Crystal record: Pt4SiHf3 (Pm)

Pt4SiHf3 was derived from Ni4SiGe3 (Pm; itself made from NiGe by substitution) by replacing Ni by Pt, then replacing Ge by Hf.

Method
The geometry is from r2SCAN (VASP, 500 eV cutoff) under symmetry constraints. Values from PBEsol (VASP) and the machine-learned potential PET-MAD-S 1.6 follow a separate relaxation.

Computing times, on virtual CPUs of a shared Intel Xeon server
Method | k-points | One run
r2SCAN (VASP) | 6×10×6 | 6.4 min on 2 CPUs
PBEsol (VASP) | 6×10×6 | 2.4 min on 2 CPUs
TPSS (VASP) | 6×10×6 | 6.2 min on 2 CPUs
PET-MAD-S 1.6 | n/a | under 1 s on 1 CPU
One run is the wall time to compute the 8-atom cell from scratch, at fixed geometry with those k-points, plus any analysis of its bands, orbitals and charges, which differs between methods.

The cell's proportions changed by 36% as it relaxed. The density of states is a broadened average over interpolated bands, and can be 20% or more from the value at the Fermi level itself.

Structure
{"space_group": "Pm (No. 6)", "abc_angstrom": [5.286, 4.21, 6.461], "angles": [90, 98.51, 90], "sites": [["Si", "1a", 0.9415, 0, 0.6202], ["Pt", "1a", 0.3912, 0, 0.5542], ["Pt", "1b", 0.7317, 0.5, 0.5189], ["Pt", "1a", 0.1165, 0, 0.019], ["Pt", "1b", 0.7644, 0.5, 0.9712], ["Hf", "1b", 0.1547, 0.5, 0.3204], ["Hf", "1a", 0.6215, 0, 0.1819], ["Hf", "1b", 0.2786, 0.5, 0.8143]]}

Properties
Property | Method and value
Formation energy (eV/atom) | r2SCAN gives −1.042, PBEsol gives −0.974, PET-MAD-S 1.6 gives −1.010
Volume per atom (Å³) | r2SCAN gives 17.77, PBEsol gives 17.41, PET-MAD-S 1.6 gives 17.74
Bulk modulus (GPa) | PET-MAD-S 1.6 gives 164
Density of states at E_F (states/eV per atom) | r2SCAN gives 0.46, PBEsol gives 0.50

It has no band gap in r2SCAN, and the states at the Fermi level are mainly Hf d, Pt d and Pt p.

Stability
At 0 K, PET-MAD-S 1.6 finds it unstable, with imaginary vibration in a supercell of 64 atoms (down to 34i cm⁻¹).